Computed properties of InGa5Al2P6Sb2 (Fmm2)

This crystal was modelled from Ga3AlAs3Sb (Pmm2; itself made from GaAs by substitution) by replacing As by P, then replacing 16.7% of the Ga by In in an ordered pattern.

Method
r2SCAN: meta-GGA DFT (VASP), gave the structure
HSE06: hybrid DFT (VASP), at the r2SCAN geometry
PBEsol: plane-wave DFT (VASP), relaxed for itself

Computing times, on virtual CPUs of a shared Intel Xeon server
Method | k-points | One run
r2SCAN (VASP) | 6×6×6 | 3.2 min on 12 CPUs
PBEsol (VASP) | 6×6×6 | 2.5 min on 8 CPUs
SCAN (VASP) | 6×6×6 | 9.3 min on 6 CPUs
HSE06 (VASP) | 3×3×3 | 12 min on 16 CPUs
One run is the wall time to compute the 16-atom cell from scratch, at fixed geometry with those k-points, plus any analysis of its bands, orbitals and charges, which differs between methods.

The formation energy's elemental references include orthorhombic P.

Structure
The crystal is orthorhombic (Fmm2). Its primitive cell in extended XYZ format, in Å:
16
Lattice="-4.021 4.0198 0 -4.021 -4.0198 0 4.021 0 11.3285" pbc="T T T"
Al -2.011 -2.01 2.799
Al -2.011 2.01 2.799
In 0 0 0.084
Ga -4.021 0 0.081
Ga 0 0 5.469
Ga -4.021 0 5.384
Ga -2.011 -2.01 8.684
Ga -2.011 2.01 8.684
P -6.063 0 4.105
P -1.979 0 4.105
P 1.912 0 9.99
P -1.912 0 9.99
P -4.021 -1.91 1.507
P -4.021 1.91 1.507
Sb 0 2.045 7.055
Sb 0 -2.045 7.055

Properties
Property | Method and value
Band gap (eV) | r2SCAN gives 1.01, HSE06 gives 1.41, PBEsol gives 0.62
Formation energy (eV/atom) | r2SCAN gives −0.434, PBEsol gives −0.305
Volume per atom (Å³) | r2SCAN gives 22.89, PBEsol gives 22.72
Harmonic-mean electron mass (m_e) | r2SCAN gives 0.157, PBEsol gives 0.113

In r2SCAN the gap is direct in this ordered cell; the valence edge is mainly Sb p and P p; the conduction edge is mainly Ga s and P s.

Stability
At 0 K, the machine-learned potential PET-OMat-S finds no imaginary vibration in a supercell of 64 atoms.